Relaxed structures: V2O5

Films of V2O5 with (010) faces were cut to different thicknesses. Each has the bulk's composition, and bare surfaces. The in-plane lattice was held at the bulk's, and all atoms relaxed.

V2O5 (Pmmn), relaxed in PBEsol (VASP):
{"group": "Pmmn", "origin": 2, "cell": {"a": 3.543, "b": 11.59, "c": 4.26}, "sites": [["O", "2a", 0.25, 0.25, 0.0079], ["O", "4e", 0.25, 0.1033, 0.4833], ["O", "4e", 0.25, 0.5683, 0.9949], ["V", "4e", 0.25, 0.1017, 0.1099]]}

The (010) surface of V2O5 (Pmmn), 5.8 Å film, relaxed in PBEsol (VASP):
7
Lattice="4.259 0 0 0 3.5428 0 0 0 17.1869" pbc="T T F"
O 4.219 1.771 6.401
O 2.241 0 6.741
V 3.836 0 6.862
O 4.128 0 8.593
V 3.836 0 10.325
O 2.241 0 10.446
O 4.219 1.771 10.786

The (010) surface of V2O5 (Pmmn), 11.5 Å film, relaxed in PBEsol (VASP):
14
Lattice="4.259 0 0 0 3.5428 0 0 0 22.9528" pbc="T T F"
O 0.133 1.771 6.402
O 2.405 0 6.676
V 3.997 0 6.839
O 4.252 0 8.577
O 2.211 0 10.261
V 3.802 0 10.292
O 4.242 1.771 10.693
O 0.017 0 12.259
V 0.457 1.771 12.66
O 2.048 1.771 12.692
O 0.007 1.771 14.375
V 0.262 1.771 16.113
O 1.854 1.771 16.277
O 4.126 0 16.551

The (010) surface of V2O5 (Pmmn), 17.3 Å film, relaxed in PBEsol (VASP):
21
Lattice="4.259 0 0 0 3.5428 0 0 0 28.7187" pbc="T T F"
O 0.063 1.771 6.386
O 2.336 0 6.668
V 3.928 0 6.826
O 4.189 0 8.563
O 2.155 0 10.25
V 3.745 0 10.279
O 4.187 1.771 10.675
O 4.234 0 12.249
V 0.423 1.771 12.639
O 2.014 1.771 12.655
O 4.249 1.771 14.359
V 0.423 1.771 16.08
O 2.014 1.771 16.063
O 4.234 0 16.47
O 4.187 1.771 18.044
V 3.745 0 18.44
O 2.155 0 18.469
O 4.189 0 20.156
V 3.928 0 21.893
O 2.336 0 22.051
O 0.063 1.771 22.333
